Relaxed structures: CdHgSeTe

One point defect at a time was put into CdHgSeTe: Se vacancy; Te-on-Hg antisite. The perfect cell has 32 atoms. Its lattice was held, and the atoms relaxed.

A neutral Se vacancy in CdHgSeTe (Pmm2), 32-atom cell, relaxed in r2SCAN (VASP):
{"group": "Fmm2", "cell": {"a": 18.06, "b": 18.072, "c": 12.66}, "sites": [["Cd", "8c", 0, 0.128, 0.8663], ["Cd", "8c", 0, 0.16, 0.3894], ["Cd", "16e", 0.2476, 0.118, 0.8607], ["Hg", "8d", 0.0768, 0, 0.1487], ["Hg", "8d", 0.1265, 0, 0.642], ["Hg", "16e", 0.1343, 0.2464, 0.1235], ["Se", "4a", 0, 0, 0.7549], ["Se", "8b", 0.25, 0.25, 0.2574], ["Se", "8c", 0, 0.245, 0.7373], ["Se", "8d", 0.2393, 0, 0.2377], ["Te", "16e", 0.1248, 0.1185, 0.0009], ["Te", "16e", 0.1277, 0.1232, 0.4989]]}

A neutral Se vacancy in CdHgSeTe (Pmm2), 32-atom cell, relaxed in PBEsol (GPAW):
{"group": "Fmm2", "cell": {"a": 17.86, "b": 17.867, "c": 12.555}, "sites": [["Cd", "8d", 0.1271, 0, 0.3827], ["Cd", "8d", 0.1584, 0, 0.8606], ["Cd", "16e", 0.118, 0.2475, 0.3895], ["Hg", "8c", 0, 0.0778, 0.0995], ["Hg", "8c", 0, 0.1268, 0.6111], ["Hg", "16e", 0.2455, 0.1328, 0.1252], ["Se", "4a", 0, 0, 0.4962], ["Se", "8b", 0.25, 0.25, 0.4928], ["Se", "8c", 0, 0.2374, 0.0132], ["Se", "8d", 0.2449, 0, 0.5115], ["Te", "16e", 0.1174, 0.1249, 0.2494], ["Te", "16e", 0.1241, 0.1284, 0.7515]]}

A neutral Se vacancy in CdHgSeTe (Pmm2), 32-atom cell, relaxed in LDA (CP2K):
{"group": "Fmm2", "cell": {"a": 17.744, "b": 17.754, "c": 12.479}, "sites": [["Cd", "8c", 0, 0.1277, 0.8677], ["Cd", "8c", 0, 0.1546, 0.3837], ["Cd", "16e", 0.2471, 0.1177, 0.8601], ["Hg", "8d", 0.0777, 0, 0.1551], ["Hg", "8d", 0.1262, 0, 0.6392], ["Hg", "16e", 0.1326, 0.2457, 0.1253], ["Se", "4a", 0, 0, 0.7541], ["Se", "8b", 0.25, 0.25, 0.2567], ["Se", "8c", 0, 0.2448, 0.7369], ["Se", "8d", 0.2372, 0, 0.2352], ["Te", "16e", 0.1248, 0.1165, 0.0025], ["Te", "16e", 0.1283, 0.1241, 0.4984]]}

A neutral Te-on-Hg antisite in CdHgSeTe (Pmm2), 32-atom cell, spin-polarized, relaxed in r2SCAN (VASP):
{"group": "Fmm2", "cell": {"a": 18.06, "b": 18.072, "c": 12.66}, "sites": [["Cd", "16e", 0.1225, 0.1245, 0.7399], ["Cd", "16e", 0.1284, 0.1274, 0.24], ["Hg", "4a", 0, 0, 0.5161], ["Hg", "8b", 0.25, 0.25, 0.0293], ["Hg", "8c", 0, 0.247, 0.9804], ["Hg", "8d", 0.2391, 0, 0.4789], ["Se", "8d", 0.1263, 0, 0.6241], ["Se", "8d", 0.1496, 0, 0.1319], ["Se", "16e", 0.1188, 0.2489, 0.6242], ["Te", "4a", 0, 0, 0.0866], ["Te", "8c", 0, 0.1121, 0.8783], ["Te", "8c", 0, 0.1203, 0.3688], ["Te", "16e", 0.2479, 0.1333, 0.8744]]}

A neutral Te-on-Hg antisite in CdHgSeTe (Pmm2), 32-atom cell, spin-polarized, relaxed in PBEsol (GPAW):
{"group": "Fmm2", "cell": {"a": 17.86, "b": 17.867, "c": 12.555}, "sites": [["Cd", "16e", 0.124, 0.1213, 0.2589], ["Cd", "16e", 0.128, 0.1282, 0.7606], ["Hg", "4a", 0, 0, 0.4933], ["Hg", "8b", 0.25, 0.25, 0.4781], ["Hg", "8c", 0, 0.2377, 0.5155], ["Hg", "8d", 0.2462, 0, 0.0125], ["Se", "8c", 0, 0.1238, 0.3758], ["Se", "8c", 0, 0.1499, 0.8672], ["Se", "16e", 0.2481, 0.1199, 0.3756], ["Te", "4a", 0, 0, 0.9135], ["Te", "8d", 0.1112, 0, 0.1191], ["Te", "8d", 0.123, 0, 0.6333], ["Te", "16e", 0.1316, 0.2478, 0.1274]]}

A neutral Te-on-Hg antisite in CdHgSeTe (Pmm2), 32-atom cell, spin-polarized, relaxed in LDA (CP2K):
{"group": "Fmm2", "cell": {"a": 17.744, "b": 17.754, "c": 12.479}, "sites": [["Cd", "16e", 0.1216, 0.124, 0.74], ["Cd", "16e", 0.1284, 0.1278, 0.2392], ["Hg", "4a", 0, 0, 0.5097], ["Hg", "8b", 0.25, 0.25, 0.0253], ["Hg", "8c", 0, 0.2461, 0.9868], ["Hg", "8d", 0.2381, 0, 0.4831], ["Se", "8d", 0.1247, 0, 0.623], ["Se", "8d", 0.1515, 0, 0.1327], ["Se", "16e", 0.1191, 0.2483, 0.6235], ["Te", "4a", 0, 0, 0.0886], ["Te", "8c", 0, 0.1107, 0.8804], ["Te", "8c", 0, 0.1223, 0.3676], ["Te", "16e", 0.2476, 0.1327, 0.8734]]}
